K2PtF6 (Fm-3m)

This crystal was built from Cs2PtF6 (Fm-3m) by replacing Cs by K.

VASP relaxed the cell in HSE06, with PBE PAW potentials (F, K_sv, Pt), a 520 eV cutoff, Gaussian smearing of 0.02 eV, 25% exact exchange screened at 0.2 1/Å, and energies, forces and stresses corrected to twice the k-points along each axis by r2SCAN's change. A copy was also relaxed with r2SCAN (VASP) and the machine-learned potential PET-MAD-S 1.6.

Computing times, on virtual CPUs of a shared Intel Xeon server
Method | k-points | One run
HSE06 (VASP) | 4×4×4 | not given
r2SCAN (VASP) | 5×5×5 | not given
rSCAN (GPAW) | 5×5×5 | 3.5 min on 2 CPUs
TASK (GPAW) | 5×5×5 | 3 min on 2 CPUs
HSE12s (VASP) | 3×3×3 | not given
PET-MAD-S 1.6 | n/a | under 1 s on 1 CPU
One run is the wall time to compute the 9-atom cell from scratch, at fixed geometry with those k-points, plus any analysis of its bands, orbitals and charges, which differs between methods. Semilocal runs correct the energies, forces and stresses of HSE06 (VASP) for a coarse k-mesh, and a single run's time leaves them out.

A machine-learned potential finds that this structure, once disturbed, distorts and gains at least 9 meV per atom. Spin-orbit coupling is left out of the properties listed below, though the crystal holds Pt.

{"space_group": "Fm-3m (No. 225)", "abc_angstrom": [8.429, 8.429, 8.429], "angles": [90, 90, 90], "sites": [["F", "24e", 0, 0, 0.2299], ["K", "8c", 0.25, 0.25, 0.25], ["Pt", "4a", 0, 0, 0]]}

At 0 K, PBEsol in the program GPAW finds it unstable, with imaginary vibration at the zone centre (down to 39i cm⁻¹).

Property | Method and value
Band gap (eV) | HSE06 gives 4.97, r2SCAN gives 3.07
Formation energy (eV/atom) | HSE06 gives −2.250, r2SCAN gives −2.358, PET-MAD-S 1.6 gives −2.399
Volume per atom (Å³) | HSE06 gives 16.64, r2SCAN gives 15.52, PET-MAD-S 1.6 gives 15.54
Bulk modulus (GPa) | PET-MAD-S 1.6 gives 23

In HSE06 the gap is direct; the valence edge is mainly Pt d and F p; the conduction edge is mainly Pt d and F p. The Bethe-Salpeter method HSE06+BSE in the program VASP has no result, as its attraction between an electron and a hole came out nearly as large as the gap, or larger.

A sample of this composition has been made, with a cell that fits P-3m1 (Swanson et al., 1956).